Crystal record: ScW5 (Cmmm)

ScW5 was derived from ScMo5 (Cmmm) by replacing Mo by W.

How was it computed?
r2SCAN: meta-GGA DFT (our DFT code), gave the structure
HSE06: hybrid DFT (our DFT code), relaxed for itself
PBEsol: plane-wave DFT (our DFT code), relaxed for itself
HSE03+SOC: hybrid DFT (our DFT code), relaxed for itself

Computing times, on virtual CPUs of a shared AMD EPYC server
Method | k-points | One run
r2SCAN (our DFT code) | 10×10×9 | 83 s on 1 CPU
r2SCAN (VASP) | 10×10×9 | not given
PBEsol (our DFT code) | 10×10×9 | 45 s on 1 CPU
MVS (VASP) | 10×10×9 | not given
revTPSS (VASP) | 10×10×9 | not given
HSE06 (our DFT code) | 8×8×7 | 67 s on 6 CPUs
HSE03+SOC (our DFT code) | 8×8×7 | 2.6 min on 16 CPUs
One run is the wall time to compute the 6-atom cell from scratch, at fixed geometry with those k-points, plus any analysis of its bands, orbitals and charges, which differs between methods.

HSE06 tends to make a metal's bands too wide and its moments too large, so a GGA is often nearer to measurement. HSE03+SOC tends to make a metal's bands too wide and its moments too large, so a GGA is often nearer to measurement. HSE03 is the screened hybrid HSE with about the range that was first printed for it, which is shorter than HSE06's. The density of states is a broadened average over interpolated bands, and can be 20% or more from the value at the Fermi level itself.

Where are the atoms?
The crystal is orthorhombic (Cmmm). Its primitive cell in POSCAR format:
ScW5
1.0
2.2432 -4.8399 0
2.2432 4.8399 0
0 0 4.528
Sc W
1 5
Direct
0 0 0
0.5 0.5 0.5
0.6751 0.3249 0
0.3249 0.6751 0
0.8285 0.1715 0.5
0.1715 0.8285 0.5

What does the calculation predict?
Property | r2SCAN | HSE06 | PBEsol | HSE03+SOC
Formation energy (eV/atom) | 0.105 | 0.143 | 0.075 | n/a
Volume per atom (Å³) | 16.39 | 16.32 | 16.09 | 16.41
Bulk modulus (GPa) | n/a | 253 | 250 | n/a
Density of states at E_F (states/eV per atom) | 0.62 | 0.52 | 0.63 | 0.48
Shear modulus (GPa) | n/a | 80 | 101 | n/a
Debye temperature from elasticity (K) | n/a | 292 | 326 | n/a
Highest phonon at Γ (cm⁻¹) | 302 | 307 | 299 | n/a

It has no band gap in r2SCAN, and the states at the Fermi level are mainly W d. It has none in HSE06 or HSE03+SOC either.

What is known of its stability?
At 0 K, r2SCAN finds no imaginary vibration at the zone centre. In r2SCAN it is unstable against its elements.